Relaxed structures: BP

The crystal structure of BP was changed from wurtzite to zinc blende, rocksalt or WC type. The composition was held, and the atoms and the lattice relaxed within each structure's symmetry.

BP (Fm-3m), relaxed in PBE (Quantum ESPRESSO):
{"group": "Fm-3m", "cell": {"a": 4.32}, "sites": [["B", "4a", 0, 0, 0], ["P", "4b", 0, 0, 0.5]]}

BP (P-6m2), unstable to distortion according to a learned potential, relaxed in PBE (Quantum ESPRESSO):
{"group": "P-6m2", "cell": {"a": 3.013, "c": 2.649}, "sites": [["B", "1a", 0, 0, 0], ["P", "1d", "1/3", "2/3", 0.5]]}
